Relaxed structures: RuB2

Films of RuB2 with (100) faces were cut to different thicknesses. Each has the bulk's composition, and bare surfaces. The in-plane lattice was held at the bulk's, and all atoms relaxed.

The (100) surface of RuB2 (Pmmn), 4.3 Å film, relaxed in r2SCAN (VASP):
9
Lattice="4.646 0 0 0 4.0399 0 0 0 15.8503" pbc="T T F"
B 0.855 1.47 6.58
B 3.791 1.47 6.58
Ru 0 3.416 6.626
Ru 2.323 0.59 7.925
B 1.438 2.588 7.925
B 3.208 2.588 7.925
Ru 0 3.416 9.224
B 0.855 1.47 9.27
B 3.791 1.47 9.27

The (100) surface of RuB2 (Pmmn), 5.7 Å film, relaxed in r2SCAN (VASP):
12
Lattice="4.646 0 0 0 4.0399 0 0 0 17.2755" pbc="T T F"
B 0.851 1.503 6.575
B 3.795 1.503 6.575
Ru 0 3.477 6.733
Ru 2.323 0.613 7.755
B 1.43 2.587 7.902
B 3.216 2.587 7.902
B 0.893 1.453 9.373
B 3.753 1.453 9.373
Ru 0 3.427 9.52
Ru 2.323 0.563 10.543
B 1.472 2.537 10.7
B 3.174 2.537 10.7

The (100) surface of RuB2 (Pmmn), 7.1 Å film, relaxed in r2SCAN (VASP):
15
Lattice="4.646 0 0 0 4.0399 0 0 0 18.7007" pbc="T T F"
B 0.857 1.463 6.562
B 3.789 1.463 6.562
Ru 0 3.424 6.656
Ru 2.323 0.593 7.828
B 1.422 2.577 7.888
B 3.224 2.577 7.888
B 0.914 1.485 9.35
B 3.732 1.485 9.35
Ru 0 3.434 9.35
B 1.422 2.577 10.813
B 3.224 2.577 10.813
Ru 2.323 0.593 10.873
Ru 0 3.424 12.045
B 0.857 1.463 12.139
B 3.789 1.463 12.139

The (100) surface of RuB2 (Pmmn), 8.6 Å film, relaxed in r2SCAN (VASP):
18
Lattice="4.646 0 0 0 4.0399 0 0 0 20.1259" pbc="T T F"
B 0.854 1.526 6.563
B 3.792 1.526 6.563
Ru 0 3.494 6.705
Ru 2.323 0.638 7.782
B 1.427 2.62 7.895
B 3.219 2.62 7.895
B 0.915 1.488 9.332
B 3.731 1.488 9.332
Ru 0 3.443 9.434
Ru 2.323 0.597 10.692
B 1.408 2.552 10.794
B 3.238 2.552 10.794
B 0.896 1.42 12.231
B 3.75 1.42 12.231
Ru 0 3.401 12.344
Ru 2.323 0.546 13.421
B 1.469 2.514 13.563
B 3.177 2.514 13.563

The (100) surface of RuB2 (Pmmn), 8.6 Å film, relaxed in PBEsol (VASP):
18
Lattice="4.6267 0 0 0 4.0242 0 0 0 20.1259" pbc="T T F"
B 0.853 1.533 6.578
B 3.773 1.533 6.578
Ru 0 3.504 6.729
Ru 2.313 0.633 7.8
B 1.418 2.615 7.916
B 3.209 2.615 7.916
B 0.912 1.483 9.334
B 3.714 1.483 9.334
Ru 0 3.441 9.44
Ru 2.313 0.583 10.686
B 1.401 2.542 10.792
B 3.226 2.542 10.792
B 0.895 1.409 12.209
B 3.731 1.409 12.209
Ru 0 3.391 12.326
Ru 2.313 0.52 13.397
B 1.46 2.491 13.548
B 3.167 2.491 13.548
